Relaxed structures: Al4GeSiO10

One point defect at a time was put into Al4GeSiO10: O vacancy (site 1 of 6); O vacancy (site 5 of 6). The perfect cell has 48 atoms. Its lattice was held, and the atoms relaxed.

A neutral O vacancy (site 1 of 6) in Al4GeSiO10 (Amm2), 48-atom cell, relaxed in HSE06:
47
Lattice="0 5.3263 4.6186 0 5.3263 -4.6186 -9.2529 0 0" pbc="T T T"
O -7.857 5.326 -4.171
O -1.146 5.326 -4.067
Al -6.162 5.326 -3.464
Al -2.852 5.326 -3.319
O -6.16 3.59 -2.875
O -3.168 3.558 -2.879
O -6.16 7.063 -2.875
O -3.168 7.094 -2.879
Ge -9.049 5.326 -2.794
O -9.25 3.421 -2.223
O -4.644 5.326 -2.219
O -9.25 7.232 -2.223
Si -4.647 3.557 -1.69
O -1.7 5.326 -1.712
Si -4.647 7.095 -1.69
Al -7.527 3.464 -1.289
Al -1.818 3.544 -1.282
Al -1.818 7.109 -1.282
Al -7.527 7.189 -1.289
O -3.48 3.519 -0.492
O -5.872 3.586 -0.517
O -5.872 7.066 -0.517
O -3.48 7.134 -0.492
O -8.001 3.6 0.439
O -1.327 3.558 0.448
O -8.001 7.053 0.439
O -1.327 7.095 0.448
Al -6.318 3.568 1.265
Al -2.991 3.552 1.266
Al -6.318 7.085 1.265
Al -2.991 7.101 1.266
Ge -0.048 3.588 1.663
O -6.046 5.326 1.709
O -3.282 5.326 1.667
Ge -0.048 7.064 1.663
O -4.651 3.509 2.396
O -0.001 5.326 2.363
O -4.651 7.143 2.396
O -7.547 3.599 2.843
O -7.547 7.054 2.843
O -1.687 3.593 2.862
Si -4.557 5.326 2.881
O -1.687 7.059 2.862
Al -7.395 5.326 3.339
Al -1.683 5.326 3.464
O -5.721 5.326 4.074
O -3.364 5.326 4.124

A neutral O vacancy (site 1 of 6) in Al4GeSiO10 (Amm2), 48-atom cell, relaxed in PBEsol:
47
Lattice="0 5.3632 4.6419 0 5.3632 -4.6419 -9.2739 0 0" pbc="T T T"
O -7.877 5.363 -4.193
O -1.161 5.363 -4.093
Al -6.178 5.363 -3.481
Al -2.868 5.363 -3.335
O -6.179 3.616 -2.888
O -3.177 3.582 -2.895
O -6.179 7.11 -2.888
O -3.177 7.145 -2.895
Ge -9.08 5.363 -2.81
O -9.271 3.446 -2.218
O -4.651 5.363 -2.237
O -9.271 7.28 -2.218
Si -4.652 3.581 -1.7
O -1.712 5.363 -1.72
Si -4.652 7.145 -1.7
Al -7.541 3.487 -1.299
Al -1.814 3.569 -1.291
Al -7.541 7.24 -1.299
Al -1.814 7.157 -1.291
O -3.482 3.542 -0.493
O -5.881 3.61 -0.518
O -5.881 7.117 -0.518
O -3.482 7.184 -0.493
O -8.012 3.632 0.439
O -1.329 3.583 0.449
O -8.012 7.094 0.439
O -1.329 7.144 0.449
Al -6.326 3.594 1.273
Al -2.997 3.577 1.275
Al -6.326 7.132 1.273
Al -2.997 7.149 1.275
Ge -0.044 3.613 1.674
O -6.058 5.363 1.714
O -3.282 5.363 1.678
Ge -0.044 7.113 1.674
O -4.663 3.534 2.401
O -9.27 5.363 2.396
O -4.663 7.192 2.401
O -7.558 3.622 2.856
O -1.7 3.617 2.876
Si -4.571 5.363 2.895
O -7.558 7.104 2.856
O -1.7 7.11 2.876
Al -7.424 5.363 3.352
Al -1.693 5.363 3.473
O -5.742 5.363 4.093
O -3.379 5.363 4.146

A neutral O vacancy (site 1 of 6) in Al4GeSiO10 (Amm2), 48-atom cell, relaxed in r2SCAN:
47
Lattice="0 5.3299 4.6288 0 5.3299 -4.6288 -9.2675 0 0" pbc="T T T"
O -7.87 5.33 -4.181
O -1.146 5.33 -4.073
Al -6.171 5.33 -3.477
Al -2.856 5.33 -3.327
O -6.178 3.595 -2.885
O -3.166 3.56 -2.89
O -6.178 7.065 -2.885
O -3.166 7.1 -2.89
Ge -9.058 5.33 -2.798
O 0 3.424 -2.223
O -4.649 5.33 -2.225
O 0 7.236 -2.223
Si -4.653 3.56 -1.69
O -1.71 5.33 -1.709
Si -4.653 7.1 -1.69
Al -7.541 3.467 -1.291
Al -1.817 3.546 -1.285
Al -1.817 7.113 -1.285
Al -7.541 7.193 -1.291
O -3.484 3.518 -0.494
O -5.881 3.59 -0.518
O -5.881 7.07 -0.518
O -3.484 7.142 -0.494
O -8.015 3.601 0.44
O -1.329 3.563 0.448
O -8.015 7.058 0.44
O -1.329 7.097 0.448
Al -6.328 3.57 1.267
Al -2.997 3.554 1.266
Al -6.328 7.09 1.267
Al -2.997 7.105 1.266
Ge -0.049 3.591 1.666
O -6.061 5.33 1.707
O -3.292 5.33 1.664
Ge -0.049 7.069 1.666
O -4.66 3.509 2.399
O -9.263 5.33 2.374
O -4.66 7.151 2.399
O -7.553 3.599 2.854
O -1.693 3.598 2.873
Si -4.563 5.33 2.888
O -7.553 7.06 2.854
O -1.693 7.062 2.873
Al -7.411 5.33 3.346
Al -1.679 5.33 3.478
O -5.73 5.33 4.08
O -3.367 5.33 4.132

A neutral O vacancy (site 5 of 6) in Al4GeSiO10 (Amm2), 48-atom cell, relaxed in HSE06:
{"group": "Amm2", "cell": {"a": 9.253, "b": 10.653, "c": 9.237}, "sites": [["Al", "4c", 0.2049, 0, 0.8753], ["Al", "4c", 0.3204, 0, 0.1472], ["Al", "8f", 0.1852, 0.1686, 0.3579], ["Al", "8f", 0.3206, 0.1653, 0.6294], ["Ge", "2a", 0, 0, 0.1861], ["Ge", "4d", 0, 0.124, 0.6739], ["O", "2b", 0.5, 0, 0.2602], ["O", "4c", 0.1404, 0, 0.0546], ["O", "4c", 0.1949, 0, 0.3124], ["O", "4c", 0.3435, 0, 0.688], ["O", "4c", 0.376, 0, 0.9519], ["O", "4d", 0, 0.1562, 0.2642], ["O", "4e", 0.5, 0.1634, 0.7598], ["O", "8f", 0.1393, 0.1655, 0.5479], ["O", "8f", 0.1585, 0.1546, 0.8107], ["O", "8f", 0.3425, 0.1716, 0.1871], ["O", "8f", 0.3701, 0.1742, 0.4418], ["Si", "2b", 0.5, 0, 0.8166], ["Si", "4e", 0.5, 0.1722, 0.314]]}

A neutral O vacancy (site 5 of 6) in Al4GeSiO10 (Amm2), 48-atom cell, relaxed in PBEsol:
{"group": "Amm2", "cell": {"a": 9.274, "b": 10.726, "c": 9.284}, "sites": [["Al", "4c", 0.2045, 0, 0.8742], ["Al", "4c", 0.32, 0, 0.1463], ["Al", "8f", 0.1852, 0.169, 0.3575], ["Al", "8f", 0.3206, 0.1655, 0.6308], ["Ge", "2a", 0, 0, 0.1873], ["Ge", "4d", 0, 0.1262, 0.6746], ["O", "2b", 0.5, 0, 0.2601], ["O", "4c", 0.1401, 0, 0.0538], ["O", "4c", 0.1912, 0, 0.312], ["O", "4c", 0.344, 0, 0.6883], ["O", "4c", 0.3759, 0, 0.9521], ["O", "4d", 0, 0.1597, 0.2621], ["O", "4e", 0.5, 0.1642, 0.7596], ["O", "8f", 0.1396, 0.1657, 0.5476], ["O", "8f", 0.1621, 0.1556, 0.8107], ["O", "8f", 0.3418, 0.1708, 0.1874], ["O", "8f", 0.3698, 0.1734, 0.4425], ["Si", "2b", 0.5, 0, 0.8166], ["Si", "4e", 0.5, 0.1714, 0.3147]]}

A neutral O vacancy (site 5 of 6) in Al4GeSiO10 (Amm2), 48-atom cell, relaxed in r2SCAN:
{"group": "Amm2", "cell": {"a": 9.267, "b": 10.66, "c": 9.258}, "sites": [["Al", "4c", 0.2045, 0, 0.8757], ["Al", "4c", 0.3203, 0, 0.147], ["Al", "8f", 0.1849, 0.169, 0.3579], ["Al", "8f", 0.3207, 0.1653, 0.6292], ["Ge", "2a", 0, 0, 0.1866], ["Ge", "4d", 0, 0.1244, 0.6738], ["O", "2b", 0.5, 0, 0.2601], ["O", "4c", 0.1401, 0, 0.0548], ["O", "4c", 0.1943, 0, 0.3129], ["O", "4c", 0.3434, 0, 0.6873], ["O", "4c", 0.3758, 0, 0.9518], ["O", "4d", 0, 0.1572, 0.2637], ["O", "4e", 0.5, 0.1636, 0.7599], ["O", "8f", 0.1393, 0.166, 0.5479], ["O", "8f", 0.1594, 0.1547, 0.8112], ["O", "8f", 0.3419, 0.1714, 0.1868], ["O", "8f", 0.37, 0.1742, 0.4418], ["Si", "2b", 0.5, 0, 0.8167], ["Si", "4e", 0.5, 0.1722, 0.3144]]}
